Relaxed structures: CdSnSi2O7

Biaxial strain was applied to CdSnSi2O7 in the (001) plane. Positive strain is tensile. Indices refer to the conventional cell of the ordered crystal (C2). The atoms and the rest of the lattice relaxed, so that the only stress is the imposed one.

CdSnSi2O7 (C2), -1.5% biaxial strain in the (001) plane, relaxed in PBE (VASP):
{"group": "C2", "cell": {"a": 6.753, "b": 8.51, "c": 4.779, "beta": 102.06}, "sites": [["Cd", "2a", 0, 0.712, 0], ["O", "2b", 0, 0.9426, 0.5], ["O", "4c", 0.1196, 0.5046, 0.2807], ["O", "4c", 0.1929, 0.1612, 0.2384], ["O", "4c", 0.2361, 0.3501, 0.7867], ["Si", "4c", 0.2138, 0.9961, 0.4166], ["Sn", "2a", 0, 0.3214, 0]]}

CdSnSi2O7 (C2), -0.75% biaxial strain in the (001) plane, relaxed in PBE (VASP):
{"group": "C2", "cell": {"a": 6.804, "b": 8.575, "c": 4.747, "beta": 102.32}, "sites": [["Cd", "2a", 0, 0.7109, 0], ["O", "2b", 0, 0.9426, 0.5], ["O", "4c", 0.1199, 0.504, 0.2812], ["O", "4c", 0.1909, 0.161, 0.239], ["O", "4c", 0.2378, 0.3515, 0.7903], ["Si", "4c", 0.212, 0.9959, 0.4151], ["Sn", "2a", 0, 0.3217, 0]]}

CdSnSi2O7 (C2), +0.75% biaxial strain in the (001) plane, relaxed in PBE (VASP):
{"group": "C2", "cell": {"a": 6.907, "b": 8.705, "c": 4.682, "beta": 102.81}, "sites": [["Cd", "2a", 0, 0.709, 0], ["O", "2b", 0, 0.9429, 0.5], ["O", "4c", 0.1205, 0.5029, 0.2819], ["O", "4c", 0.1873, 0.1605, 0.2397], ["O", "4c", 0.241, 0.354, 0.7967], ["Si", "4c", 0.2086, 0.9957, 0.4122], ["Sn", "2a", 0, 0.3221, 0]]}

CdSnSi2O7 (C2), +1.5% biaxial strain in the (001) plane, relaxed in PBE (VASP):
{"group": "C2", "cell": {"a": 6.959, "b": 8.77, "c": 4.649, "beta": 103.05}, "sites": [["Cd", "2a", 0, 0.7081, 0], ["O", "2b", 0, 0.9432, 0.5], ["O", "4c", 0.1208, 0.5024, 0.2823], ["O", "4c", 0.1855, 0.1602, 0.2399], ["O", "4c", 0.2427, 0.355, 0.7996], ["Si", "4c", 0.207, 0.9956, 0.4107], ["Sn", "2a", 0, 0.3224, 0]]}

CdSnSi2O7 (C2), +1.5% biaxial strain in the (001) plane, other dimensions held, relaxed in PBE (VASP):
{"group": "C2", "cell": {"a": 6.959, "b": 8.77, "c": 4.718, "beta": 102.75}, "sites": [["Cd", "2a", 0, 0.7078, 0], ["O", "2b", 0, 0.9444, 0.5], ["O", "4c", 0.1215, 0.5019, 0.2835], ["O", "4c", 0.1861, 0.16, 0.2397], ["O", "4c", 0.2423, 0.3551, 0.7983], ["Si", "4c", 0.2078, 0.9957, 0.4117], ["Sn", "2a", 0, 0.3223, 0]]}
